Relaxed structures: ZnSnO3

In ZnSnO3, one Sn atom in 8 was replaced by In or Bi. All runs used one cell of 40 atoms, in which the atoms and the lattice relaxed.

In substituting for Sn in ZnSnO3 (R32), 1 in 8, spin-polarized, relaxed in PBEsol (VASP):
{"group": "R3", "cell": {"a": 10.557, "c": 14.237}, "sites": [["In", "3a", 0, 0, 0.889], ["O", "9b", 0.0023, 0.6557, 0.502], ["O", "9b", 0.0025, 0.3537, 0.999], ["O", "9b", 0.0181, 0.8321, 0.3338], ["O", "9b", 0.0187, 0.192, 0.8307], ["O", "9b", 0.1528, 0.0021, 0.5002], ["O", "9b", 0.1532, 0.1488, 0.0017], ["O", "9b", 0.168, 0.6876, 0.3344], ["O", "9b", 0.1684, 0.4897, 0.8334], ["Sn", "3a", 0, 0, 0.0995], ["Sn", "9b", 0.0012, 0.5005, 0.8963], ["Sn", "9b", 0.0019, 0.4996, 0.1044], ["Zn", "3a", 0, 0, 0.3865], ["Zn", "3a", 0, 0, 0.6113], ["Zn", "9b", 0.0019, 0.4997, 0.3906], ["Zn", "9b", 0.0043, 0.503, 0.6113]]}

Bi substituting for Sn in ZnSnO3 (R32), 1 in 8, spin-polarized, relaxed in PBEsol (VASP):
{"group": "R3", "cell": {"a": 10.617, "c": 14.284}, "sites": [["Bi", "3a", 0, 0, 0.8891], ["O", "9b", 0.0002, 0.8497, 0.0032], ["O", "9b", 0.0015, 0.3545, 0.9986], ["O", "9b", 0.0035, 0.6572, 0.502], ["O", "9b", 0.0173, 0.1992, 0.8315], ["O", "9b", 0.019, 0.8337, 0.3329], ["O", "9b", 0.1523, 0.0029, 0.4995], ["O", "9b", 0.1673, 0.4899, 0.834], ["O", "9b", 0.1682, 0.6878, 0.3352], ["Sn", "3a", 0, 0, 0.1037], ["Sn", "9b", 0.0057, 0.5023, 0.1026], ["Sn", "9b", 0.1664, 0.8327, 0.2293], ["Zn", "3a", 0, 0, 0.3866], ["Zn", "3a", 0, 0, 0.6113], ["Zn", "9b", 0.0012, 0.4992, 0.388], ["Zn", "9b", 0.1673, 0.3353, 0.9462]]}
